Relaxed structures: NiSe2

One point defect at a time was put into NiSe2: Ni vacancy; Ni-on-Se antisite. The perfect cell has 24 atoms. Its lattice was held, and the atoms relaxed.

A neutral Ni vacancy in NiSe2 (Pa-3), 24-atom cell, relaxed in PBEsol (VASP):
{"group": "R-3", "cell": {"a": 8.249, "c": 20.205}, "sites": [["Ni", "3b", 0, 0, 0.5], ["Ni", "9d", 0, 0.5, 0.5], ["Ni", "9e", 0, 0.5, 0], ["Se", "6c", 0, 0, 0.1852], ["Se", "6c", 0, 0, 0.3124], ["Se", "18f", 0.0013, 0.2535, 0.9378], ["Se", "18f", 0.0072, 0.7559, 0.5636]]}

A neutral Ni-on-Se antisite in NiSe2 (Pa-3), 24-atom cell, relaxed in PBEsol (VASP):
{"group": "R3", "cell": {"a": 8.249, "c": 20.205}, "sites": [["Ni", "3a", 0, 0, 0.4991], ["Ni", "3a", 0, 0, 0.8128], ["Ni", "3a", 0, 0, 0.9993], ["Ni", "9b", 0.168, 0.8316, 0.3319], ["Ni", "9b", 0.1694, 0.8237, 0.8333], ["Se", "3a", 0, 0, 0.1917], ["Se", "3a", 0, 0, 0.3147], ["Se", "3a", 0, 0, 0.6997], ["Se", "9b", 0.0002, 0.7503, 0.5615], ["Se", "9b", 0.003, 0.7515, 0.0628], ["Se", "9b", 0.0128, 0.2661, 0.438], ["Se", "9b", 0.0878, 0.4207, 0.6001]]}
